Crystal record: Sm6Co2Al (Immm)

The starting structure is that of Sm6Co2Ga (Immm), with Ga replaced by Al.

Method
VASP relaxed the atoms and the lattice in PBE, with PBE PAW potentials (Al, Co, Sm_3), a 520 eV cutoff, Gaussian smearing of 0.1 eV and 4×4×4 k-points along the computed cell's own vectors. The spins are collinear and spin–orbit coupling is left out, so no moment has an orbital part. An atom's moment is the part within a sphere round it, so the atoms' moments needn't add up to the cell's.

Computing times, on virtual CPUs of a shared Intel Xeon server
Method | k-points | Work | Runs | Total CPU time
PBE (VASP) | 4×4×4 | 1 cell of 18 atoms, relaxed | 5 | 5.1 h
A total includes any relaxation, mostly from another method's geometry, and further runs for band edges, spin states, other properties or references, whose cells and meshes can differ.

The 4f electrons of Sm are frozen in the core, as in Sm³⁺, so no computed moment includes theirs. By Hund's rules the free ion has 0.71 μB, from spin and orbit together, and a crystal's field can lower that. The PBE formation energy is against the pure elements, each relaxed by the same method, and has no fitted corrections. In a test on known compounds, such values lay typically 0.05 eV per atom from measured enthalpies, and over 0.18 in one case of ten. It doesn't show whether the crystal is stable against other compounds.

Structure
The crystal is orthorhombic (Immm). Its 18-atom cell in POSCAR format:
Sm6Co2Al
1.0
-4.7321 4.8886 5.0604
4.7321 -4.8886 5.0604
4.7321 4.8886 -5.0604
Al Co Sm
2 4 12
Direct
0 0.5 0.5
0.5 0 0.5
0.8878 0.8878 0
0.3259 0.5 0.8259
0.6741 0.5 0.1741
0.1122 0.1122 0
0.5648 0.2625 0.3023
0.182 0.217 0.399
0.182 0.783 0.965
0.6758 0.4894 0.8135
0.6758 0.8623 0.1865
0.9602 0.2625 0.6977
0.0398 0.7375 0.3023
0.3242 0.5106 0.1865
0.3242 0.1377 0.8135
0.818 0.217 0.035
0.818 0.783 0.601
0.4352 0.7375 0.6977

Spin moments in μB, without the 4f electrons of Sm, in the same order of atoms:
PBE: 0.00 0.00 0.00 0.00 0.00 0.00 0.00 0.00 0.00 0.00 0.00 0.00 0.00 0.00 0.00 0.00 0.00 0.00

Results
Property | Method and value
Net spin moment of the 18-atom cell, without the 4f electrons of Sm | PBE gives 0.00 μB
Formation energy | PBE gives −0.179 eV/atom
Volume | PBE gives 26.01 Å³ per atom

In PBE the state given has no atom with a moment of 0.1 μB or more, and no gap or one of under 0.1 eV. Its spins started with sizes of 2.5 μB on Co. The crystal was first relaxed from a start with parallel spins, and two other patterns of signs were then tried at that geometry. Both ended with much the same moments as the first. An order that wasn't tried may lie lower. The relaxation kept the symmetry of the atoms and their starting spins. Any distortions of under 0.02 Å were then averaged out.